Relaxed structures: Au3Ag4

Films of Au3Ag4 were cut with (001) or (100) faces. Each has the bulk's composition, and bare surfaces. The in-plane lattice was held at the bulk's, and all atoms relaxed.

Au3Ag4 (C2/m), relaxed in PBEsol:
{"group": "C2/m", "cell": {"a": 13.767, "b": 2.794, "c": 7.001, "beta": 116.7}, "sites": [["Ag", "4i", 0.078, 0, 0.7029], ["Ag", "4i", 0.1339, 0.5, 0.3997], ["Au", "2a", 0, 0, 0], ["Au", "4i", 0.2229, 0, 0.1536]]}

Au3Ag4 (C2/m), relaxed in r2SCAN+rVV10:
{"group": "C2/m", "cell": {"a": 13.84, "b": 2.805, "c": 7.041, "beta": 116.69}, "sites": [["Ag", "4i", 0.078, 0, 0.7028], ["Ag", "4i", 0.1336, 0.5, 0.4], ["Au", "2a", 0, 0, 0], ["Au", "4i", 0.223, 0, 0.1545]]}

The (001) surface of Au3Ag4 (C2/m), 12.5 Å film, relaxed in r2SCAN:
14
Lattice="2.825 0 0 -1.4125 6.9664 0 0 0 24.2557" pbc="T T F"
Ag 0 3.257 6.625
Ag 1.413 5.751 7.014
Au 1.413 1.097 7.887
Au 1.413 3.761 9.031
Au 1.413 6.411 9.914
Ag 1.413 1.723 10.849
Ag 0 4.392 11.503
Ag 1.413 6.954 12.753
Ag 1.413 2.657 13.407
Au 0 4.936 14.342
Au 1.413 0.619 15.224
Au 1.413 3.283 16.369
Ag 0 5.596 17.241
Ag 0 1.122 17.631

The (001) surface of Au3Ag4 (C2/m), 12.5 Å film, relaxed in PBEsol:
14
Lattice="2.7937 0 0 -1.3969 6.8835 0 0 0 24.2557" pbc="T T F"
Ag 0 3.223 6.68
Ag 1.397 5.689 7.075
Au 1.397 1.095 7.953
Au 1.397 3.721 9.061
Au 1.397 6.337 9.929
Ag 1.397 1.71 10.863
Ag 0 4.349 11.515
Ag 1.397 6.862 12.741
Ag 1.397 2.618 13.392
Au 0 4.874 14.327
Au 1.397 0.607 15.194
Au 1.397 3.232 16.302
Ag 0 5.522 17.181
Ag 0 1.105 17.575

The (001) surface of Au3Ag4 (C2/m), 12.5 Å film, relaxed in r2SCAN+rVV10:
14
Lattice="2.805 0 0 -1.4025 6.9198 0 0 0 24.2557" pbc="T T F"
Ag 0 3.236 6.64
Ag 1.402 5.72 7.035
Au 1.402 1.098 7.923
Au 1.402 3.742 9.043
Au 1.402 6.369 9.924
Ag 1.402 1.72 10.855
Ag 0 4.366 11.511
Ag 1.402 6.905 12.745
Ag 1.402 2.63 13.4
Au 0 4.901 14.331
Au 1.402 0.609 15.213
Au 1.402 3.252 16.332
Ag 0 5.551 17.22
Ag 0 1.114 17.615

The (100) surface of Au3Ag4 (C2/m), 12.3 Å film, relaxed in r2SCAN:
14
Lattice="2.825 0 0 0 7.0813 0 0 0 24.6303" pbc="T T F"
Au 1.413 2.856 6.523
Ag 0 5.092 7.674
Ag 1.413 0.489 8.042
Au 1.413 3.036 9.275
Ag 1.413 5.743 10.137
Ag 0 1.114 10.903
Au 1.413 3.442 12.002
Au 0 5.943 12.628
Ag 1.413 1.189 13.728
Ag 0 3.641 14.493
Au 0 6.348 15.355
Ag 0 1.814 16.589
Ag 1.413 4.293 16.957
Au 0 6.528 18.107

The (100) surface of Au3Ag4 (C2/m), 12.3 Å film, relaxed in PBEsol:
14
Lattice="2.7937 0 0 0 7.0003 0 0 0 24.6303" pbc="T T F"
Au 1.397 2.81 6.585
Ag 0 5.023 7.727
Ag 1.397 0.48 8.105
Au 1.397 3 9.298
Ag 1.397 5.668 10.167
Ag 0 1.099 10.918
Au 1.397 3.407 11.996
Au 0 5.87 12.634
Ag 1.397 1.178 13.712
Ag 0 3.609 14.464
Au 0 6.277 15.332
Ag 0 1.797 16.525
Ag 1.397 4.254 16.904
Au 0 6.467 18.046

The (100) surface of Au3Ag4 (C2/m), 12.3 Å film, relaxed in r2SCAN+rVV10:
14
Lattice="2.805 0 0 0 7.0405 0 0 0 24.6303" pbc="T T F"
Au 1.402 2.831 6.547
Ag 0 5.065 7.688
Ag 1.402 0.488 8.074
Au 1.402 3.022 9.286
Ag 1.402 5.706 10.149
Ag 0 1.104 10.91
Au 1.402 3.423 12
Au 0 5.907 12.63
Ag 1.402 1.185 13.72
Ag 0 3.625 14.481
Au 0 6.308 15.344
Ag 0 1.802 16.556
Ag 1.402 4.266 16.942
Au 0 6.499 18.084
